Li2Ni3C2 (Pbam)

The starting structure is that of Li2Rh3B2 (Pbam), with Rh replaced by Ni, and B replaced by C.

VASP relaxed the atoms and the lattice in PBE, with PBE PAW potentials (Li_sv, C, Ni_pv), a 520 eV cutoff, Gaussian smearing of 0.1 eV and 5×3×10 k-points along the computed cell's own vectors. The spins are collinear and spin–orbit coupling is left out, so no moment has an orbital part. An atom's moment is the part within a sphere round it, so the atoms' moments needn't add up to the cell's.

Computing times, on virtual CPUs of a shared server
Method | k-points | Work | Runs | Total CPU time
PBE (VASP) | 5×3×10 | 1 cell of 14 atoms, relaxed | 7 | 4.8 h
A total includes any relaxation, mostly from another method's geometry, and further runs for band edges, spin states, other properties or references, whose cells and meshes can differ.

The PBE formation energy is against the pure elements, each relaxed by the same method, and has no fitted corrections. In a test on known compounds, such values lay typically 0.05 eV per atom from measured enthalpies, and over 0.18 in one case of ten.

The crystal is orthorhombic (Pbam). Its 14-atom cell in JSON:
{"lattice_angstrom": [[5.5077, 0.0, 0.0], [0.0, 8.5034, 0.0], [0.0, 0.0, 2.6557]], "species": ["Li", "Li", "Li", "Li", "C", "C", "C", "C", "Ni", "Ni", "Ni", "Ni", "Ni", "Ni"], "fractional": [[0.3328, 0.0747, 0.5], [0.6672, 0.9253, 0.5], [0.1672, 0.5747, 0.5], [0.8328, 0.4253, 0.5], [0.0516, 0.8245, 0.5], [0.5516, 0.6755, 0.5], [0.4484, 0.3245, 0.5], [0.9484, 0.1755, 0.5], [0.3269, 0.7884, 0.0], [0.1731, 0.2884, 0.0], [0.5, 0.5, 0.0], [0.6731, 0.2116, 0.0], [0.8269, 0.7116, 0.0], [0.0, 0.0, 0.0]]}

Spin moments in μB, in the same order of atoms:
PBE: 0.00 0.00 0.00 0.00 0.00 0.00 0.00 0.00 0.00 0.00 0.00 0.00 0.00 0.00

Net spin moment of the 14-atom cell: PBE gives 0.00 μB
Formation energy: PBE gives 0.180 eV/atom
Volume: PBE gives 8.88 Å³ per atom

In PBE the state given has no atom with a moment of 0.1 μB or more, and no gap or one of under 0.1 eV. Its spins started with sizes of 1.5 μB on Ni. The crystal was first relaxed from a start with parallel spins, and two other patterns of signs were then tried at that geometry. Both ended with much the same moments as the first. An order that wasn't tried may lie lower. The relaxation kept the symmetry of the atoms and their starting spins. Any distortions of under 0.02 Å were then averaged out.

As the formation energy is positive, the crystal is unstable against its elements in this method.